LaCu2Ga3 (P6/mmm)

The starting structure is a calculated one from the Open Quantum Materials Database.

How was it computed?
Structure relaxed by r2SCAN in our DFT code. Relaxed separately: the hybrid HSE06 (our DFT code).

Computing times, on virtual CPUs of a shared AMD EPYC server
Method | k-points | One run
r2SCAN (our DFT code) | 8×8×9 | 32 s on 1 CPU
LAK (VASP) | 8×8×9 | not given
OFR2 (VASP) | 8×8×9 | not given
HSE06 (our DFT code) | 7×7×7 | 35 s on 4 CPUs
One run is the wall time to compute the 6-atom cell from scratch, at fixed geometry with those k-points, plus any analysis of its bands, orbitals and charges, which differs between methods.

The plasma energy is the unscreened one, from the bands' slopes on the Fermi surface, which was sampled on a fine grid of its own, and not on the k-mesh. It is not the plasmon's energy, which is shifted by transitions between bands. Among metals that have been measured, Drude fits to optical data mostly come within 10% of such values for simple and noble metals. They are up to about 40% lower for transition metals and their compounds, and lower still for strongly correlated ones. The mean over directions is a root mean square. The resistivity is only the part that phonons cause in a perfect, ordered crystal, by the Boltzmann equation with harmonic phonons and no thermal expansion. In tests, half of 74 compounds measured 1.1 to 2 times r2SCAN's value, or 1.2 to 2.1 times PBEsol's, in part from their defects. A quarter measured more, carbides often several times as much, and a few about a third less than was computed. The mean over directions is the inverse of the mean conductivity, and is near a polycrystal's value. HSE06 tends to make a metal's bands too wide and its moments too large, so a GGA is often nearer to measurement.

Where are the atoms?
The crystal is hexagonal, P6/mmm (No. 191), with a = 5.414 Å, c = 4.085 Å. Its sites are Cu 2c (1/3, 2/3, 0); Ga 3g (0, 1/2, 1/2); La 1a (0, 0, 0).

What is known of its stability?
At 0 K, r2SCAN finds no imaginary vibration in a supercell of 72 atoms.

What does the calculation predict?
Method | Formation energy (eV/atom) | Volume per atom (Å³) | Resistivity from phonons at 300 K (mean over directions), in μΩ cm | Drude plasma energy (mean over directions), in eV
r2SCAN | −0.467 | 17.28 | 16.0 | 5.19
HSE06 | −0.500 | 17.62 | n/a | n/a

It has no band gap in r2SCAN. It has none in HSE06 either. BLYP in the program Quantum ESPRESSO disagrees on the volume per atom, giving 19.02 Å³.